Relaxed structures: TiMo2PtS8

Biaxial strain was applied to TiMo2PtS8 in the (0001) plane. Positive strain is tensile. The atoms and the rest of the lattice relaxed, so that the only stress is the imposed one.

TiMo2PtS8 (P3m1), -2% biaxial strain in the (0001) plane, relaxed in PBE+D3(BJ) (VASP):
{"group": "P3m1", "cell": {"a": 3.163, "c": 23.763}, "sites": [["Mo", "1a", 0, 0, 0.3782], ["Mo", "1b", "1/3", "2/3", 0.1254], ["Pt", "1a", 0, 0, 0.8636], ["S", "1a", 0, 0, 0.0597], ["S", "1a", 0, 0, 0.191], ["S", "1a", 0, 0, 0.565], ["S", "1a", 0, 0, 0.6943], ["S", "1b", "1/3", "2/3", 0.3125], ["S", "1b", "1/3", "2/3", 0.4438], ["S", "1b", "1/3", "2/3", 0.8018], ["S", "1b", "1/3", "2/3", 0.9357], ["Ti", "1b", "1/3", "2/3", 0.6289]]}

TiMo2PtS8 (P3m1), -1% biaxial strain in the (0001) plane, relaxed in PBE+D3(BJ) (VASP):
{"group": "P3m1", "cell": {"a": 3.195, "c": 23.65}, "sites": [["Mo", "1a", 0, 0, 0.3781], ["Mo", "1b", "1/3", "2/3", 0.1249], ["Pt", "1a", 0, 0, 0.8638], ["S", "1a", 0, 0, 0.0594], ["S", "1a", 0, 0, 0.1904], ["S", "1a", 0, 0, 0.5654], ["S", "1a", 0, 0, 0.6946], ["S", "1b", "1/3", "2/3", 0.3126], ["S", "1b", "1/3", "2/3", 0.4436], ["S", "1b", "1/3", "2/3", 0.8027], ["S", "1b", "1/3", "2/3", 0.9352], ["Ti", "1b", "1/3", "2/3", 0.6292]]}

TiMo2PtS8 (P3m1), +1% biaxial strain in the (0001) plane, relaxed in PBE+D3(BJ) (VASP):
{"group": "P3m1", "cell": {"a": 3.26, "c": 23.412}, "sites": [["Mo", "1a", 0, 0, 0.3782], ["Mo", "1b", "1/3", "2/3", 0.1238], ["Pt", "1a", 0, 0, 0.8644], ["S", "1a", 0, 0, 0.0585], ["S", "1a", 0, 0, 0.1891], ["S", "1a", 0, 0, 0.5664], ["S", "1a", 0, 0, 0.6952], ["S", "1b", "1/3", "2/3", 0.3129], ["S", "1b", "1/3", "2/3", 0.4434], ["S", "1b", "1/3", "2/3", 0.8043], ["S", "1b", "1/3", "2/3", 0.9339], ["Ti", "1b", "1/3", "2/3", 0.6298]]}

TiMo2PtS8 (P3m1), +2% biaxial strain in the (0001) plane, relaxed in PBE+D3(BJ) (VASP):
{"group": "P3m1", "cell": {"a": 3.292, "c": 23.291}, "sites": [["Mo", "1a", 0, 0, 0.3782], ["Mo", "1b", "1/3", "2/3", 0.1232], ["Pt", "1a", 0, 0, 0.8648], ["S", "1a", 0, 0, 0.058], ["S", "1a", 0, 0, 0.1885], ["S", "1a", 0, 0, 0.5668], ["S", "1a", 0, 0, 0.6955], ["S", "1b", "1/3", "2/3", 0.313], ["S", "1b", "1/3", "2/3", 0.4434], ["S", "1b", "1/3", "2/3", 0.8052], ["S", "1b", "1/3", "2/3", 0.9333], ["Ti", "1b", "1/3", "2/3", 0.6302]]}

TiMo2PtS8 (P3m1), +2% biaxial strain in the (0001) plane, other dimensions held, relaxed in PBE+D3(BJ) (VASP):
{"group": "P3m1", "cell": {"a": 3.292, "c": 23.533}, "sites": [["Mo", "1a", 0, 0, 0.3784], ["Mo", "1b", "1/3", "2/3", 0.1234], ["Pt", "1a", 0, 0, 0.8643], ["S", "1a", 0, 0, 0.0587], ["S", "1a", 0, 0, 0.188], ["S", "1a", 0, 0, 0.5675], ["S", "1a", 0, 0, 0.695], ["S", "1b", "1/3", "2/3", 0.3138], ["S", "1b", "1/3", "2/3", 0.443], ["S", "1b", "1/3", "2/3", 0.8053], ["S", "1b", "1/3", "2/3", 0.9323], ["Ti", "1b", "1/3", "2/3", 0.6303]]}
